Relaxed structures: SnSi3O8

In SnSi3O8, every Sn atom was replaced by Ti or Ge. Each began in the structure of SnSi3O8, and the atoms and the lattice relaxed within its symmetry.

SnSi3O8 (C2), relaxed in LDA (Quantum ESPRESSO):
{"group": "C2", "cell": {"a": 6.98, "b": 6.922, "c": 7.045, "beta": 90.21}, "sites": [["O", "4c", 0.0323, 0.3197, 0.7614], ["O", "4c", 0.0592, 0.6928, 0.6805], ["O", "4c", 0.1753, 0.9594, 0.4367], ["O", "4c", 0.2171, 0.0229, 0.0606], ["Si", "2b", 0, 0.8234, 0.5], ["Si", "4c", 0.1776, 0.5001, 0.7346], ["Sn", "2a", 0, 0.187, 0]]}

TiSi3O8 (C2), relaxed in LDA (Quantum ESPRESSO) (doubtful):
{"group": "C2", "cell": {"a": 7.248, "b": 7.508, "c": 7.271, "beta": 90.0}, "sites": [["O", "4c", 0.0738, 0.6319, 0.1925], ["O", "4c", 0.0965, 0.1121, 0.6517], ["O", "4c", 0.1565, 0.3597, 0.4077], ["O", "4c", 0.1865, 0.8966, 0.9184], ["Si", "2b", 0, 0.2368, 0.5], ["Si", "4c", 0.2359, 0.5001, 0.2606], ["Ti", "2a", 0, 0.7626, 0]]}

GeSi3O8 (C2), held on the lattice of SnSi3O8, relaxed in LDA (Quantum ESPRESSO):
{"group": "C2", "cell": {"a": 6.982, "b": 6.924, "c": 7.046, "beta": 90.21}, "sites": [["Ge", "2a", 0, 0.1918, 0], ["O", "4c", 0.0484, 0.323, 0.7965], ["O", "4c", 0.0647, 0.683, 0.68], ["O", "4c", 0.1732, 0.9459, 0.4293], ["O", "4c", 0.1931, 0.0461, 0.0591], ["Si", "2b", 0, 0.8111, 0.5], ["Si", "4c", 0.1907, 0.5005, 0.7468]]}
